Trigonal Zr2BiP from first principles

Zr2BiP was built from Zr2BiAs (R3m) by replacing As by P.

Method
r2SCAN: meta-GGA DFT (our DFT code), gave the structure
PBEsol: plane-wave DFT (our DFT code), relaxed for itself
HISS+SOC: hybrid DFT (our DFT code), relaxed for itself
RPA@r2SCAN: random-phase approximation (VASP), at the r2SCAN geometry

Computing times, on virtual CPUs of a shared Intel Xeon server
Method | k-points | One run
r2SCAN (our DFT code) | 12×12×12 | 4.3 min on 1 CPU
PBEsol (our DFT code) | 12×12×12 | 2.6 min on 1 CPU
OFR2 (VASP) | 12×12×12 | not given
HSE06 (our DFT code) | 10×10×10 | 1.9 min on 8 CPUs
HISS+SOC (our DFT code) | 10×10×10 | 6.9 min on 16 CPUs
RPA@r2SCAN (VASP) | n/a | not given
One run is the wall time to compute the 4-atom cell from scratch, at fixed geometry with those k-points, plus any analysis of its bands, orbitals and charges, which differs between methods. The RPA's time for a cell covers about twenty starts of its program, on the primitive cell and several k-meshes, which count as one run.

The formation energy's elemental references include orthorhombic P. The RPA's numerical error is about 5 meV per atom in a crystal with a clear gap and 15 in one without, or at times three times that, so it doesn't resolve smaller differences. The Fermi velocity is from interpolated bands, which at times puts it 10 to 20% too low. HISS+SOC tends to make a metal's bands too wide and its moments too large, so a GGA is often nearer to measurement. HISS is a doubly range-separated hybrid on PBE, with exact exchange only at middle range. The density of states is a broadened average over interpolated bands, and can be 20% or more from the value at the Fermi level itself.

Structure
The crystal is trigonal, R3m (No. 160, hexagonal axes), with a = 3.842 Å, c = 20.673 Å. Its sites are P 3a (0, 0, 0.4012); Zr 3a (0, 0, 0.0031), 3a (0, 0, 0.8018); Bi 3a (0, 0, 0.5698).

Properties
Property | Method and value
Formation energy (eV/atom) | r2SCAN gives −1.083, PBEsol gives −1.042, RPA@r2SCAN gives −1.061
Volume per atom (Å³) | r2SCAN gives 22.02, PBEsol gives 21.35, HISS+SOC gives 21.52
Density of states at E_F (states/eV per atom) | r2SCAN gives 0.16, PBEsol gives 0.16, HISS+SOC gives 0.11
Highest phonon at Γ (cm⁻¹) | r2SCAN gives 370, PBEsol gives 387
Mean Fermi velocity (10⁵ m/s) | r2SCAN gives 3.8, PBEsol gives 3.9

It has no band gap in r2SCAN, and the states at the Fermi level are mainly Zr d. It has none in HSE06 or HISS+SOC either.

Stability
At 0 K, r2SCAN finds no imaginary vibration at the zone centre.